Monoclinic Ni3Pd5Ag2Cu2In4 from first principles

This crystal was derived from Ni4AgCuSn2 (Pm; itself made from Ni3Sn by substitution) by replacing Sn by In, then replacing 62.5% of the Ni by Pd in an ordered pattern.

Structure relaxed by PBEsol in a DFT program. Relaxed separately: the machine-learned potential SevenNet-0 and r2SCAN.

Computing times, on virtual CPUs of a shared Intel Xeon (Granite Rapids) server
Method | k-points | One run
PBEsol | 7×5×5 | 2.4 min on 6 CPUs
r2SCAN | 7×5×5 | 2.2 min on 8 CPUs
SevenNet-0 | n/a | under 1 s on 1 CPU
One run is the wall time to compute the 16-atom cell from scratch, at fixed geometry with those k-points, plus any analysis of its bands, orbitals and charges, which differs between methods.

The density of states is a broadened average over interpolated bands, and can be 20% or more from the value at the Fermi level itself. The properties listed below are for a state with no moment on Ni.

Formation energy (eV/atom): PBEsol gives −0.220, SevenNet-0 gives −0.201, r2SCAN gives −0.214
Volume per atom (Å³): PBEsol gives 14.86, SevenNet-0 gives 15.73, r2SCAN gives 15.16
Bulk modulus (GPa): SevenNet-0 gives 129
Density of states within 0.4 eV of E_F (states/eV per atom): PBEsol gives 0.48, r2SCAN gives 0.47

It has no band gap in PBEsol.

At 0 K, SevenNet-0 finds no imaginary vibration in a supercell of 32 atoms. Its PBEsol energy of mixing from Ni4AgCuIn2 and Pd4AgCuIn2 in the Pm structure is +12 meV/atom.

data_Ni3Pd5Ag2Cu2In4
_symmetry_space_group_name_H-M 'Cm'
_symmetry_Int_Tables_number 8
_cell_length_a 11.013
_cell_length_b 8.948
_cell_length_c 5.562
_cell_angle_alpha 90
_cell_angle_beta 119.8
_cell_angle_gamma 90
loop_
_atom_site_label
_atom_site_fract_x
_atom_site_fract_y
_atom_site_fract_z
Pd1 0.086 0.2475 0.3436
Pd2 0.4124 0 0.1503
Ni1 0.914 0 0.1453
Ni2 0.3424 0.2549 0.8499
Pd3 0.4148 0 0.6626
Pd4 0.9158 0 0.6648
Cu1 0.0757 0.2505 0.8414
Ag1 0.157 0 0.1517
Ag2 0.6625 0 0.1522
In1 0.3387 0.2525 0.3345
In2 0.1669 0 0.6645
In3 0.6708 0 0.6698